Relaxed structures: Pb3HfNb2O9

Biaxial strain was applied to Pb3HfNb2O9 in the (100) plane. Positive strain is tensile. Indices refer to the conventional cell of the ordered crystal (Cmmm). On the cubic axes of the simpler crystal in which Nb and Hf aren't told apart, (100) is of the type {110}. The atoms and the rest of the lattice relaxed, so that the only stress is the imposed one.

Pb3HfNb2O9 (Cmmm), -1% biaxial strain in the (100) plane, relaxed in LDA (VASP):
{"group": "Cmmm", "cell": {"a": 5.796, "b": 16.884, "c": 3.992}, "sites": [["Hf", "2d", 0, 0, 0.5], ["Nb", "4j", 0, 0.3304, 0.5], ["O", "2a", 0, 0, 0], ["O", "4f", 0.25, 0.25, 0.5], ["O", "4i", 0, 0.3321, 0], ["O", "8q", 0.248, 0.4145, 0.5], ["Pb", "2b", 0, 0.5, 0], ["Pb", "4i", 0, 0.1642, 0]]}

Pb3HfNb2O9 (Cmmm), +1% biaxial strain in the (100) plane, relaxed in LDA (VASP):
{"group": "Cmmm", "cell": {"a": 5.656, "b": 17.225, "c": 4.072}, "sites": [["Hf", "2d", 0, 0, 0.5], ["Nb", "4j", 0, 0.3307, 0.5], ["O", "2a", 0, 0, 0], ["O", "4f", 0.25, 0.25, 0.5], ["O", "4i", 0, 0.3326, 0], ["O", "8q", 0.2484, 0.4145, 0.5], ["Pb", "2b", 0, 0.5, 0], ["Pb", "4i", 0, 0.1627, 0]]}

Pb3HfNb2O9 (Cmmm), +2% biaxial strain in the (100) plane, relaxed in LDA (VASP):
{"group": "Cmmm", "cell": {"a": 5.592, "b": 17.395, "c": 4.113}, "sites": [["Hf", "2d", 0, 0, 0.5], ["Nb", "4j", 0, 0.3309, 0.5], ["O", "2a", 0, 0, 0], ["O", "4f", 0.25, 0.25, 0.5], ["O", "4i", 0, 0.3328, 0], ["O", "8q", 0.2483, 0.4145, 0.5], ["Pb", "2b", 0, 0.5, 0], ["Pb", "4i", 0, 0.162, 0]]}

Pb3HfNb2O9 (Cmmm), +2% biaxial strain in the (100) plane, other dimensions held, relaxed in LDA (VASP):
{"group": "Cmmm", "cell": {"a": 5.724, "b": 17.395, "c": 4.113}, "sites": [["Hf", "2d", 0, 0, 0.5], ["Nb", "4j", 0, 0.3305, 0.5], ["O", "2a", 0, 0, 0], ["O", "4f", 0.25, 0.25, 0.5], ["O", "4i", 0, 0.3325, 0], ["O", "8q", 0.2486, 0.4144, 0.5], ["Pb", "2b", 0, 0.5, 0], ["Pb", "4i", 0, 0.1619, 0]]}
